ZnSc2SnN4 (I-4)

This crystal was built from ZnAl2SnN4 (I-4; itself made from InAlN2 by substitution) by replacing Al by Sc.

Method
The geometry is from r2SCAN (our DFT code, 500 eV cutoff) under symmetry constraints. Single-point runs followed with the hybrid HSE06 (our DFT code). Values from PBEsol (our DFT code) follow a separate relaxation.

Computing times, on virtual CPUs of a shared AMD EPYC server
Method | k-points | One run
r2SCAN (our DFT code) | 7×7×7 | 62 s on 1 CPU
PBEsol (our DFT code) | 7×7×7 | 26 s on 1 CPU
mBEEF (VASP) | 7×7×7 | not given
r2SCAN+D3(BJ) (our DFT code) | 7×7×7 | 68 s on 1 CPU
SCAN0 (VASP) | 4×4×4 | not given
HSE06 (our DFT code) | 4×4×4 | 53 s on 1 CPU
RPA@r2SCAN (VASP) | n/a | not given
HSE06+BSE (VASP) | 8×8×8 | not given
One run is the wall time to compute the 8-atom cell from scratch, at fixed geometry with those k-points, plus any analysis of its bands, orbitals and charges, which differs between methods. The time of a method with +BSE in its name includes its semilocal bands and screening, but not the run whose gap it borrows. The RPA's time for a cell covers about twenty starts of its program, on the primitive cell and several k-meshes, which count as one run.

Properties
Property | r2SCAN | HSE06 | PBEsol
Band gap (eV) | 2.55 | 3.34 | 2.14
Formation energy (eV/atom) | −0.954 | n/a | −0.859
Volume per atom (Å³) | 13.97 | n/a | 13.79
Mean static permittivity | 11.7 | n/a | 12.4
Bulk modulus (GPa) | n/a | n/a | 145
Harmonic-mean electron mass (m_e) | 0.519 | n/a | 0.512

In r2SCAN the gap is indirect; the valence edge is mainly N p; the conduction edge is mainly N s and Sc s. SCAN0 typically makes a semiconductor's gap 0.7 eV too wide. The hybrid SCAN0 in the program VASP disagrees on the band gap, giving 4.28 eV. Excitons were added by the Bethe-Salpeter equation (HSE06+BSE, in VASP), on r2SCAN bands moved rigidly to the gap of HSE06. The equation's k-mesh and limited bands can put its refractive index 5% off, or 10% near the absorption edge. HSE06's gap is often 1 to 3 eV too narrow in a wide-gap crystal, and about 1 eV in a thin film, which puts the excitons too low by as much, and an index up to 15% too high. In HSE06+BSE, the mean refractive index at 589 nm is 2.59.

Stability
At 0 K, r2SCAN finds no imaginary vibration at the zone centre. The RPA's numerical error is about 5 meV per atom in a crystal with a clear gap and 15 in one without, or at times three times that, so it doesn't resolve smaller differences. In RPA@r2SCAN (VASP), at the r2SCAN geometry, this crystal's formation energy from the elements is −0.868 eV/atom.

Structure
data_ZnSc2SnN4
_symmetry_space_group_name_H-M 'I-4'
_symmetry_Int_Tables_number 82
_cell_length_a 4.81
_cell_length_b 4.81
_cell_length_c 9.66
_cell_angle_alpha 90
_cell_angle_beta 90
_cell_angle_gamma 90
loop_
_atom_site_label
_atom_site_fract_x
_atom_site_fract_y
_atom_site_fract_z
N1 0.2532 0.2495 0.125
Sc1 0 0.5 0.25
Sc2 0 0 0
Zn1 0 0 0.5
Sn1 0.5 0 0.25

Sc has 4 N at 2.09 to 2.10 Å; Zn has 4 N at 2.08 Å; Sn has 4 N at 2.08 Å.